Crystal record: Cr4C3O (Cmmm)

Cr4C3O was built from Ti4C3O (Cmmm) by replacing Ti by Cr.

Our DFT code relaxed the cell in r2SCAN, with our DFT code's soft PAW datasets, plane waves to 500 eV, Gaussian smearing of 0.1 eV. That geometry also served for the hybrid HSE06 (our DFT code). A copy was also relaxed with PBEsol (our DFT code) and the machine-learned potential SevenNet-0.

Computing times, on virtual CPUs of a shared AMD EPYC server
Method | k-points | One run
r2SCAN (our DFT code) | 8×8×13 | 1.9 min on 1 CPU
r2SCAN (VASP) | 8×8×13 | not given
PBEsol (our DFT code) | 8×8×13 | 71 s on 1 CPU
HSEsol (our DFT code) | 5×5×7 | 1.7 min on 2 CPUs
HSE06 (our DFT code) | 7×7×11 | 84 s on 8 CPUs
SevenNet-0 | n/a | under 1 s on 1 CPU
PBEsol+DMFT (w2dynamics) | 14×8×8 | not given
One run is the wall time to compute the 8-atom cell from scratch, at fixed geometry with those k-points, plus any analysis of its bands, orbitals and charges, which differs between methods. DMFT's k-points and times are for primitive cells, which can have fewer atoms, and one run covers its bands and all the iterations of its loop.

r2SCAN tends to overstate a metal's moments. The formation energy's elemental references include diamond-cubic C. HSE06 tends to make a metal's bands too wide and its moments too large, so a GGA is often nearer to measurement. The density of states is a broadened average over interpolated bands, and can be 20% or more from the value at the Fermi level itself. Bulk Cr4C3O was computed with parallel spins. At its relaxed geometry under PBEsol, the lower of two antiparallel starts ends within 15 meV per magnetic atom, so the true order is left open. That test may not hold for r2SCAN, which finds much larger moments.

The crystal is orthorhombic (Cmmm). Its primitive cell in POSCAR format:
Cr4C3O
1.0
2.952 -4.2371 0
2.952 4.2371 0
0 0 2.9439
C O Cr
3 1 4
Direct
0.5 0.5 0.5
0 0.5 0
0.5 0 0
0 0 0.5
0.2586 0.2586 0
0.7414 0.7414 0
0.7412 0.2588 0.5
0.2588 0.7412 0.5

Property | r2SCAN | HSE06 | PBEsol | SevenNet-0
Formation energy (eV/atom) | −0.379 | n/a | −0.245 | n/a
Spin moment per atom (μB) | 1.19 | 1.23 | 0.60 | n/a
Volume per atom (Å³) | 9.21 | n/a | 8.47 | 9.08
Bulk modulus (GPa) | n/a | n/a | 289 | 304
Density of states at E_F (states/eV per atom) | 0.48 | 0.12 | 0.95 | n/a
Shear modulus (GPa) | n/a | n/a | 110 | 157

It has no band gap in r2SCAN, and the states at the Fermi level are mainly Cr d. It has none in HSE06 either. Dynamical mean-field theory (PBEsol+DMFT in w2dynamics; U = 5.7 eV and J = 0.7 eV on Cr d; a static U of 8 eV on O p) describes the paramagnet at 600 K. Such results depend on U and J, and some true Mott insulators stay metals. The paramagnet is a bad metal, in which d electrons of Cr scatter too strongly to form quasiparticles, so it has no mass enhancement. It has unscreened d moments of up to 2.3 μB.

At 0 K, SevenNet-0 finds no imaginary vibration in a supercell of 64 atoms.